Computed properties of TiV3C3 (R3m)

This crystal was modelled from TiNb3C3 (R3m; itself made from Nb4C3 by substitution) by replacing Nb by V.

r2SCAN: meta-GGA DFT (VASP), gave the structure
PBEsol: plane-wave DFT (VASP), relaxed for itself
RPA@r2SCAN: random-phase approximation (VASP), at the r2SCAN geometry
PET-MAD-S 1.6: machine-learned potential, relaxed for itself

Computing times, on virtual CPUs of a shared Intel Xeon server
Method | k-points | One run
r2SCAN (VASP) | 13×13×13 | 5 min on 4 CPUs
PBEsol (VASP) | 13×13×13 | 2.3 min on 2 CPUs
rMS-RPBEl (VASP) | 13×13×13 | 9.1 min on 2 CPUs
RPA@r2SCAN (VASP) | n/a | 2.2 h on 16 CPUs
PET-MAD-S 1.6 | n/a | under 1 s on 1 CPU
One run is the wall time to compute the 7-atom cell from scratch, at fixed geometry with those k-points, plus any analysis of its bands, orbitals and charges, which differs between methods. The RPA's time for a cell covers about twenty starts of its program, on the primitive cell and several k-meshes, which count as one run.

The formation energy's elemental references include diamond-cubic C. The RPA's numerical error is about 5 meV per atom in a crystal with a clear gap and 15 in one without, or at times three times that, so it doesn't resolve smaller differences. The density of states is a broadened average over interpolated bands, and can be 20% or more from the value at the Fermi level itself.

Method | Formation energy (eV/atom) | Volume per atom (Å³) | Bulk modulus (GPa) | Density of states at E_F (states/eV per atom)
r2SCAN | −0.625 | 10.23 | n/a | 0.68
PBEsol | −0.567 | 9.99 | n/a | 0.70
RPA@r2SCAN | −0.517 | n/a | n/a | n/a
PET-MAD-S 1.6 | −0.637 | 10.16 | 205 | n/a

It has no band gap in r2SCAN, and the states at the Fermi level are mainly V d.

At 0 K, PET-MAD-S 1.6 finds no imaginary vibration in a supercell of 28 atoms.

data_TiV3C3
_symmetry_space_group_name_H-M 'R3m'
_symmetry_Int_Tables_number 160
_cell_length_a 2.97
_cell_length_b 2.97
_cell_length_c 28.122
_cell_angle_alpha 90
_cell_angle_beta 90
_cell_angle_gamma 120
loop_
_atom_site_label
_atom_site_fract_x
_atom_site_fract_y
_atom_site_fract_z
C1 0 0 0.4959
C2 0 0 0.0019
C3 0 0 0.9155
Ti1 0 0 0.3754
V1 0 0 0.6241
V2 0 0 0.7945
V3 0 0 0.2077